Relaxed structures: CdZn3S3Te

In CdZn3S3Te, every Zn atom was replaced by Mg or Hg. Each began in the structure of CdZn3S3Te, and the atoms and the lattice relaxed within its symmetry.

CdZn3S3Te (P3m1), relaxed in r2SCAN (GPAW):
{"group": "P3m1", "cell": {"a": 4.012, "c": 13.219}, "sites": [["Cd", "1a", 0, 0, 0.254], ["S", "1a", 0, 0, 0.0618], ["S", "1a", 0, 0, 0.5542], ["S", "1c", "2/3", "1/3", 0.3268], ["Te", "1c", "2/3", "1/3", 0.8109], ["Zn", "1a", 0, 0, 0.7294], ["Zn", "1c", "2/3", "1/3", 0.01], ["Zn", "1c", "2/3", "1/3", 0.5028]]}

CdHg3S3Te (P3m1), relaxed in r2SCAN (GPAW):
{"group": "P3m1", "cell": {"a": 4.305, "c": 14.08}, "sites": [["Cd", "1a", 0, 0, 0.2577], ["Hg", "1a", 0, 0, 0.7298], ["Hg", "1c", "2/3", "1/3", 0.0194], ["Hg", "1c", "2/3", "1/3", 0.4924], ["S", "1a", 0, 0, 0.0761], ["S", "1a", 0, 0, 0.5485], ["S", "1c", "2/3", "1/3", 0.3086], ["Te", "1c", "2/3", "1/3", 0.8176]]}
